Tetragonal Cs3RbS2 from first principles

This crystal was built from Cs3RbTe2 (P-4m2) by replacing Te by S.

Structure relaxed by r2SCAN in our DFT code. Also run on that structure: the hybrid HSE06 (VASP) and the hybrid RS-DDH+SOC (our DFT code). Relaxed separately: PBEsol (our DFT code).

Computing times, on virtual CPUs of a shared AMD EPYC server
Method | k-points | One run
r2SCAN (our DFT code) | 5×5×3 | 32 s on 1 CPU
PBEsol (our DFT code) | 5×5×3 | 23 s on 1 CPU
HSE06 (VASP) | 3×3×2 | not given
RS-DDH+SOC (our DFT code) | 3×3×2 | 3 min on 2 CPUs
One run is the wall time to compute the 6-atom cell from scratch, at fixed geometry with those k-points, plus any analysis of its bands, orbitals and charges, which differs between methods. One run of RS-DDH+SOC (our DFT code) leaves out the run for its permittivity.

The formation energy's elemental references include the S8 molecule. RS-DDH is a range-separated dielectric-dependent hybrid on PBE, with a quarter of exact exchange within the Thomas-Fermi range and a share 1/ε∞ beyond it. By the cell's electronic permittivity in r2SCAN, 1/ε∞ is 31.2%.

Property | Method and value
Band gap (eV) | r2SCAN gives 2.24, HSE06 gives 2.80, PBEsol gives 1.93, RS-DDH+SOC gives 3.83
Formation energy (eV/atom) | r2SCAN gives −1.236, PBEsol gives −1.067
Volume per atom (Å³) | r2SCAN gives 43.83, PBEsol gives 41.60
Mean static permittivity | r2SCAN gives 6.7, PBEsol gives 7.1
Bulk modulus (GPa) | PBEsol gives 16
Harmonic-mean electron mass (m_e) | r2SCAN gives 0.364, PBEsol gives 0.342
Harmonic-mean hole mass (m_e) | r2SCAN gives 2.23, PBEsol gives 1.92
Long-wavelength refractive index | r2SCAN gives 1.79, PBEsol gives 1.89
Shear modulus (GPa) | PBEsol gives 7
Debye temperature from elasticity (K) | PBEsol gives 129
Highest TO phonon at Γ (cm⁻¹) | r2SCAN gives 176, PBEsol gives 176

In r2SCAN the gap is indirect; the valence edge is mainly S p. Local-orbital LDA in the program CP2K disagrees on the harmonic-mean electron mass, giving 1.154 m_e.

At 0 K, r2SCAN finds no imaginary vibration at the zone centre.

The crystal is tetragonal (P-4m2). Its primitive cell in extended XYZ format, in Å:
6
Lattice="-5.7084 0 0 0 -5.7084 0 0 0 8.0711" pbc="T T T"
Rb 0 0 4.036
S 0 -2.854 2.068
S -2.854 0 6.003
Cs 0 0 0
Cs -2.854 -2.854 0
Cs -2.854 -2.854 4.036